Relaxed structures: Bi2Sb2Se3Te3

In a sheet of Bi2Sb2Se3Te3, a fraction x of the Sb atoms was replaced by As. Every composition used one cell of 10 atoms with 2 of these sites, and the atoms and the in-plane lattice relaxed.

A sheet of Bi2Sb2Se3Te3, relaxed in PBEsol:
10
Lattice="7.2224 0 0 0 4.1718 0 0 0 20.3894" pbc="T T F"
Te 4.818 0 6.486
Se 1.208 2.086 6.756
Bi 2.386 0 8.315
Bi 6.052 2.086 8.282
Te 7.217 0 10.438
Te 3.614 2.086 10.417
Sb 4.805 0 12.441
Sb 1.202 2.086 12.423
Se 2.409 0 13.868
Se 6.013 2.086 13.868

A sheet of Bi2SbAsSe3Te3, unstable to distortion according to a learned potential, relaxed in PBEsol:
10
Lattice="7.1326 0 0 0 4.1048 0 0 0 20.3387" pbc="T T F"
Te 4.8 0 6.498
Se 1.156 2.052 6.726
Bi 2.366 0 8.251
Bi 5.958 2.052 8.394
Te 0.065 0 10.526
Te 3.511 2.052 10.451
Sb 4.774 0 12.373
As 1.136 2.052 12.442
Se 2.205 0 13.72
Se 6.126 2.052 13.796

A sheet of Bi2As2Se3Te3, unstable to distortion according to a learned potential, relaxed in PBEsol:
10
Lattice="6.9795 0 0 0 4.0438 0 0 0 20.2282" pbc="T T F"
Te 4.664 0 6.406
Se 1.177 2.022 6.689
Bi 2.321 0 8.322
Bi 5.842 2.022 8.28
Te 6.974 0 10.514
Te 3.49 2.022 10.51
As 4.63 0 12.341
As 1.154 2.022 12.311
Se 2.327 0 13.613
Se 5.808 2.022 13.615
